Relaxed structures: RbK3Zn2Se4

In RbK3Zn2Se4, every Rb atom was replaced by Na, Ag or Cs. Each began in the structure of RbK3Zn2Se4, and the atoms and the lattice relaxed within its symmetry.

RbK3Zn2Se4 (Cm), relaxed in r2SCAN (our DFT code):
{"group": "Cm", "cell": {"a": 15.042, "b": 6.479, "c": 6.994, "beta": 117.64}, "sites": [["K", "2a", 0.1433, 0.5, 0.4668], ["K", "2a", 0.1438, 0, 0.8174], ["K", "2a", 0.3571, 0, 0.5346], ["Rb", "2a", 0.3536, 0.5, 0.186], ["Se", "2a", 0.0988, 0.5, 0.9019], ["Se", "2a", 0.1077, 0, 0.2907], ["Se", "2a", 0.3956, 0.5, 0.7126], ["Se", "2a", 0.399, 0, 0.0893], ["Zn", "4b", 0.0006, 0.2496, 0.0004]]}

RbK3Zn2Se4 (Cm), relaxed in r2SCAN+rVV10+SOC (our DFT code):
{"group": "Cm", "cell": {"a": 14.915, "b": 6.431, "c": 6.927, "beta": 117.52}, "sites": [["K", "2a", 0.1435, 0.5, 0.467], ["K", "2a", 0.1441, 0, 0.8165], ["K", "2a", 0.3572, 0, 0.534], ["Rb", "2a", 0.3533, 0.5, 0.1865], ["Se", "2a", 0.0995, 0.5, 0.9005], ["Se", "2a", 0.1085, 0, 0.2931], ["Se", "2a", 0.3947, 0.5, 0.7109], ["Se", "2a", 0.3981, 0, 0.0904], ["Zn", "4b", 0.0006, 0.2496, 0.0006]]}

RbK3Zn2Se4 (Cm), relaxed in LDA (CP2K):
{"group": "Cm", "cell": {"a": 14.639, "b": 6.359, "c": 6.796, "beta": 117.63}, "sites": [["K", "2a", 0.1424, 0.5, 0.4649], ["K", "2a", 0.1428, 0, 0.8168], ["K", "2a", 0.3581, 0, 0.5365], ["Rb", "2a", 0.3545, 0.5, 0.1857], ["Se", "2a", 0.1007, 0.5, 0.9003], ["Se", "2a", 0.1102, 0, 0.2962], ["Se", "2a", 0.3932, 0.5, 0.7079], ["Se", "2a", 0.3967, 0, 0.0901], ["Zn", "4b", 0.0007, 0.2496, 0.0007]]}

K3NaZn2Se4 (Cm), relaxed in PBEsol (our DFT code):
{"group": "Cm", "cell": {"a": 14.432, "b": 6.351, "c": 6.793, "beta": 118.03}, "sites": [["K", "2a", 0.1434, 0, 0.4685], ["K", "2a", 0.1436, 0.5, 0.812], ["K", "2a", 0.3531, 0, 0.1866], ["Na", "2a", 0.364, 0.5, 0.5357], ["Se", "2a", 0.0957, 0, 0.8898], ["Se", "2a", 0.1162, 0.5, 0.297], ["Se", "2a", 0.3904, 0, 0.7019], ["Se", "2a", 0.3963, 0.5, 0.1062], ["Zn", "4b", 0.4986, 0.2495, 0.0011]]}

K3NaZn2Se4 (Cm), relaxed in r2SCAN+rVV10+SOC (our DFT code):
{"group": "Cm", "cell": {"a": 14.442, "b": 6.338, "c": 6.787, "beta": 117.88}, "sites": [["K", "2a", 0.1439, 0, 0.4688], ["K", "2a", 0.1441, 0.5, 0.8112], ["K", "2a", 0.3519, 0, 0.1859], ["Na", "2a", 0.3636, 0.5, 0.5347], ["Se", "2a", 0.0955, 0, 0.8883], ["Se", "2a", 0.1171, 0.5, 0.2982], ["Se", "2a", 0.3902, 0, 0.701], ["Se", "2a", 0.3962, 0.5, 0.1087], ["Zn", "4b", 0.4987, 0.2494, 0.0016]]}

K3NaZn2Se4 (Cm), relaxed in LDA (CP2K):
{"group": "Cm", "cell": {"a": 14.176, "b": 6.278, "c": 6.649, "beta": 117.87}, "sites": [["K", "2a", 0.1427, 0, 0.8193], ["K", "2a", 0.1427, 0.5, 0.4727], ["K", "2a", 0.3545, 0, 0.5235], ["Na", "2a", 0.3639, 0.5, 0.1876], ["Se", "2a", 0.0985, 0, 0.3058], ["Se", "2a", 0.1174, 0.5, 0.9331], ["Se", "2a", 0.3889, 0, 0.0808], ["Se", "2a", 0.3941, 0.5, 0.6836], ["Zn", "4b", 0.4987, 0.2498, 0.9968]]}

K3AgZn2Se4 (Cm), relaxed in PBEsol (our DFT code):
{"group": "Cm", "cell": {"a": 13.741, "b": 6.4, "c": 6.942, "beta": 119.09}, "sites": [["Ag", "2a", 0.3645, 0.5, 0.4906], ["K", "2a", 0.1434, 0.5, 0.7939], ["K", "2a", 0.1446, 0, 0.4808], ["K", "2a", 0.3454, 0, 0.2064], ["Se", "2a", 0.0734, 0, 0.8444], ["Se", "2a", 0.1392, 0.5, 0.3049], ["Se", "2a", 0.3922, 0, 0.7293], ["Se", "2a", 0.3989, 0.5, 0.1316], ["Zn", "4b", 0.4992, 0.2523, 0.0091]]}

K3AgZn2Se4 (Cm), relaxed in r2SCAN+rVV10+SOC (our DFT code):
{"group": "Cm", "cell": {"a": 13.864, "b": 6.361, "c": 6.893, "beta": 118.72}, "sites": [["Ag", "2a", 0.3648, 0.5, 0.4981], ["K", "2a", 0.1436, 0.5, 0.7955], ["K", "2a", 0.1443, 0, 0.4763], ["K", "2a", 0.3471, 0, 0.2062], ["Se", "2a", 0.08, 0, 0.8551], ["Se", "2a", 0.1355, 0.5, 0.3046], ["Se", "2a", 0.3907, 0, 0.722], ["Se", "2a", 0.3977, 0.5, 0.1294], ["Zn", "4b", 0.4982, 0.2518, 0.0064]]}

K3AgZn2Se4 (Cm), relaxed in LDA (CP2K):
{"group": "Cm", "cell": {"a": 13.55, "b": 6.291, "c": 6.819, "beta": 119.06}, "sites": [["Ag", "2a", 0.3662, 0.5, 0.4923], ["K", "2a", 0.1415, 0.5, 0.7928], ["K", "2a", 0.143, 0, 0.4774], ["K", "2a", 0.3473, 0, 0.2074], ["Se", "2a", 0.0785, 0, 0.8502], ["Se", "2a", 0.1389, 0.5, 0.3099], ["Se", "2a", 0.3904, 0, 0.7221], ["Se", "2a", 0.3958, 0.5, 0.1286], ["Zn", "4b", 0.4992, 0.2517, 0.0096]]}

CsK3Zn2Se4 (Cm), relaxed in PBEsol (our DFT code):
{"group": "Cm", "cell": {"a": 15.058, "b": 6.456, "c": 7.058, "beta": 117.58}, "sites": [["Cs", "2a", 0.3515, 0.5, 0.1918], ["K", "2a", 0.1417, 0.5, 0.4633], ["K", "2a", 0.1434, 0, 0.8178], ["K", "2a", 0.3578, 0, 0.5407], ["Se", "2a", 0.0935, 0.5, 0.8879], ["Se", "2a", 0.1116, 0, 0.2847], ["Se", "2a", 0.3951, 0.5, 0.7207], ["Se", "2a", 0.4027, 0, 0.0926], ["Zn", "4b", 0.0014, 0.2493, 0.0003]]}

CsK3Zn2Se4 (Cm), relaxed in r2SCAN+rVV10+SOC (our DFT code):
{"group": "Cm", "cell": {"a": 15.029, "b": 6.448, "c": 7.067, "beta": 117.1}, "sites": [["Cs", "2a", 0.3492, 0.5, 0.1963], ["K", "2a", 0.1422, 0.5, 0.4633], ["K", "2a", 0.1449, 0, 0.8147], ["K", "2a", 0.358, 0, 0.539], ["Se", "2a", 0.0925, 0.5, 0.8821], ["Se", "2a", 0.1128, 0, 0.2844], ["Se", "2a", 0.3943, 0.5, 0.7239], ["Se", "2a", 0.403, 0, 0.0955], ["Zn", "4b", 0.0015, 0.2492, 0.0005]]}

CsK3Zn2Se4 (Cm), relaxed in LDA (CP2K):
{"group": "Cm", "cell": {"a": 14.769, "b": 6.38, "c": 6.934, "beta": 117.33}, "sites": [["Cs", "2a", 0.351, 0.5, 0.1943], ["K", "2a", 0.1412, 0.5, 0.4618], ["K", "2a", 0.1433, 0, 0.8155], ["K", "2a", 0.3585, 0, 0.542], ["Se", "2a", 0.0936, 0.5, 0.882], ["Se", "2a", 0.1142, 0, 0.2876], ["Se", "2a", 0.393, 0.5, 0.7203], ["Se", "2a", 0.4016, 0, 0.0949], ["Zn", "4b", 0.0018, 0.2494, 0.0008]]}
